Orthorhombic NaLi5MnCl8 from first principles

This crystal was derived from Na6MnCl8 (Fm-3m) by replacing 83.3% of the Na by Li in an ordered pattern.

We optimised the atoms and lattice with plane-wave PBE, keeping the symmetry. We then ran the hybrid HSE06 on the result. For comparison we relaxed it with the machine-learned potential MACE-MPA-0.

Computing times, on virtual CPUs of a shared Intel Xeon (Granite Rapids) server
Method | k-points | One run
PBE | 4×4×4 | 65 s on 2 CPUs
HSE06 | 2×2×2 | 2.9 min on 2 CPUs
MACE-MPA-0 | n/a | under 1 s on 1 CPU
One run is the wall time to compute the 15-atom cell from scratch, at fixed geometry with those k-points, plus any analysis of its bands, orbitals and charges, which differs between methods.

The formation energy's elemental references include antiferromagnetic fcc Mn. The spins were started parallel, and another order may lie lower.

The crystal is orthorhombic (Immm). Its primitive cell in extended XYZ format, in Å:
15
Lattice="0.0547 5.2736 5.2748 5.3295 0 5.3295 5.2748 5.2736 0.0547" pbc="T T T"
Na 2.665 0 2.665
Li 0.027 2.637 2.637
Li 5.302 2.637 2.692
Li 2.665 5.274 2.665
Li 2.637 2.637 0.027
Li 2.692 2.637 5.302
Cl 2.665 2.714 2.665
Cl 7.994 7.833 7.994
Cl 5.33 2.545 5.33
Cl 8.074 5.274 5.441
Cl 2.585 5.274 5.218
Cl 5.441 5.274 8.074
Cl 5.218 5.274 2.585
Cl 5.33 8.002 5.33
Mn 0 0 0

At 0 K, PBE finds no imaginary vibration at the zone centre. Its PBE energy of mixing from Na6MnCl8 and Li6MnCl8 in the Fm-3m structure is +10 meV/atom.

Method | Band gap (eV) | Formation energy (eV/atom) | Spin moment per atom (μB) | Volume per atom (Å³)
PBE | 2.32 | −1.700 | 0.33 | 19.56
HSE06 | 5.49 | n/a | 0.33 | n/a
MACE-MPA-0 | n/a | −1.769 | n/a | 19.68

In PBE the valence edge is mainly Mn d and Cl p; the conduction edge is mainly Mn d.